EuNiSn3 (I4mm)

EuNiSn3 was built from EuNiGe3 (I4mm) by replacing Ge by Sn.

We optimised the atoms and lattice with plane-wave PBEsol in VASP, keeping the symmetry. We then ran r2SCAN (VASP) and BEEF-vdW (VASP) on the result. For comparison we relaxed it with the machine-learned potential PET-OMat-S.

Computing times, on virtual CPUs of a shared Intel Xeon server
Method | k-points | One run
PBEsol (VASP) | 10×10×10 | 1.8 min on 12 CPUs
BEEF-vdW (VASP) | 10×10×10 | 7.4 min on 4 CPUs
r2SCAN (VASP) | 10×10×10 | 8.9 min on 12 CPUs
PET-OMat-S | n/a | under 1 s on 1 CPU
One run is the wall time to compute the 5-atom cell from scratch, at fixed geometry with those k-points, plus any analysis of its bands, orbitals and charges, which differs between methods.

PBEsol: Without U the 4f levels lie too near the Fermi level. r2SCAN: Without U the 4f levels lie too near the Fermi level. BEEF-vdW: Without U the 4f levels lie too near the Fermi level. BEEF-vdW is a GGA with nonlocal correlation for dispersion forces, fitted with surface chemistry in mind. The density of states is a broadened average over interpolated bands, and can be 20% or more from the value at the Fermi level itself. The spins were started parallel, and another order may lie lower. A review of the runs doubts the density of states from PBEsol (VASP), as the average over energy may be far from the value at the Fermi level itself, and can even change the other way.

data_EuNiSn3
_symmetry_space_group_name_H-M 'I4mm'
_symmetry_Int_Tables_number 107
_cell_length_a 4.669
_cell_length_b 4.669
_cell_length_c 10.631
_cell_angle_alpha 90
_cell_angle_beta 90
_cell_angle_gamma 90
loop_
_atom_site_label
_atom_site_fract_x
_atom_site_fract_y
_atom_site_fract_z
Ni1 0 0 0.6614
Sn1 0 0 0.4326
Sn2 0 0.5 0.2479
Eu1 0 0 0.9929

Property | Method and value
Formation energy (eV/atom) | PBEsol gives −0.526, PET-OMat-S gives −0.463
Spin moment per atom (μB) | PBEsol gives 1.37, r2SCAN gives 1.38, BEEF-vdW gives 1.39
Volume per atom (Å³) | PBEsol gives 23.17, PET-OMat-S gives 24.44
Bulk modulus (GPa) | PET-OMat-S gives 61
Density of states at E_F (states/eV per atom) | PBEsol gives 0.59, r2SCAN gives 0.42, BEEF-vdW gives 0.42

It has no band gap in PBEsol, and the states at the Fermi level are mainly Eu f.

At 0 K, PET-OMat-S finds no imaginary vibration in a supercell of 40 atoms.